Relaxed structures: WSSe

In WSSe, one S atom in 12 (site 3 of 4) was replaced by P or As. All runs used one cell of 36 atoms, in which the atoms and the lattice relaxed.

P substituting for S (site 3 of 4) in WSSe (P3m1), 1 in 12, relaxed in PBE+D3(BJ) (GPAW):
{"group": "P31m", "cell": {"a": 5.578, "c": 24.618}, "sites": [["P", "1a", 0, 0, 0.6901], ["S", "1a", 0, 0, 0.5629], ["S", "2b", "1/3", "2/3", 0.5631], ["S", "2b", "1/3", "2/3", 0.6882], ["S", "3c", 0, 0.6663, 0.9346], ["S", "3c", 0, 0.6667, 0.4466], ["Se", "1a", 0, 0, 0.0533], ["Se", "1a", 0, 0, 0.1919], ["Se", "2b", "1/3", "2/3", 0.0533], ["Se", "2b", "1/3", "2/3", 0.1919], ["Se", "3c", 0, 0.6667, 0.3144], ["Se", "3c", 0, 0.6682, 0.8024], ["W", "1a", 0, 0, 0.3842], ["W", "1a", 0, 0, 0.8724], ["W", "2b", "1/3", "2/3", 0.3842], ["W", "2b", "1/3", "2/3", 0.8722], ["W", "3c", 0, 0.6667, 0.1226], ["W", "3c", 0, 0.668, 0.6258]]}

As substituting for S (site 3 of 4) in WSSe (P3m1), 1 in 12, relaxed in PBE+D3(BJ) (GPAW):
{"group": "P31m", "cell": {"a": 5.585, "c": 24.698}, "sites": [["As", "1a", 0, 0, 0.3064], ["S", "1a", 0, 0, 0.4376], ["S", "2b", "1/3", "2/3", 0.3138], ["S", "2b", "1/3", "2/3", 0.4389], ["S", "3c", 0, 0.3332, 0.5542], ["S", "3c", 0, 0.3333, 0.0644], ["Se", "1a", 0, 0, 0.8079], ["Se", "1a", 0, 0, 0.9459], ["Se", "2b", "1/3", "2/3", 0.8079], ["Se", "2b", "1/3", "2/3", 0.9459], ["Se", "3c", 0, 0.3329, 0.1961], ["Se", "3c", 0, 0.3334, 0.6858], ["W", "1a", 0, 0, 0.1266], ["W", "1a", 0, 0, 0.6164], ["W", "2b", "1/3", "2/3", 0.1265], ["W", "2b", "1/3", "2/3", 0.6163], ["W", "3c", 0, 0.3333, 0.8769], ["W", "3c", 0, 0.3355, 0.3762]]}
